Relaxed structures: InGa2Sb3

In InGa2Sb3, every Sb atom was replaced by P or As. Each began in the structure of InGa2Sb3, and the atoms and the lattice relaxed within its symmetry.

InGa2Sb3 (P3m1), relaxed in LDA (Quantum ESPRESSO):
{"group": "P3m1", "cell": {"a": 4.376, "c": 10.708}, "sites": [["Ga", "1b", "1/3", "2/3", 0.3385], ["Ga", "1c", "2/3", "1/3", 0.6599], ["In", "1a", 0, 0, 0.0023], ["Sb", "1a", 0, 0, 0.2619], ["Sb", "1b", "1/3", "2/3", 0.5833], ["Sb", "1c", "2/3", "1/3", 0.9041]]}

InGa2P3 (P3m1), relaxed in LDA (SIESTA):
{"group": "P3m1", "cell": {"a": 3.929, "c": 9.664}, "sites": [["Ga", "1b", "1/3", "2/3", 0.3402], ["Ga", "1c", "2/3", "1/3", 0.6598], ["In", "1a", 0, 0, 0.002], ["P", "1a", 0, 0, 0.2632], ["P", "1b", "1/3", "2/3", 0.5833], ["P", "1c", "2/3", "1/3", 0.9016]]}

InGa2As3 (P3m1), relaxed in LDA (Quantum ESPRESSO):
{"group": "P3m1", "cell": {"a": 4.067, "c": 9.988}, "sites": [["As", "1a", 0, 0, 0.2628], ["As", "1b", "1/3", "2/3", 0.5832], ["As", "1c", "2/3", "1/3", 0.9022], ["Ga", "1b", "1/3", "2/3", 0.3397], ["Ga", "1c", "2/3", "1/3", 0.6597], ["In", "1a", 0, 0, 0.0024]]}
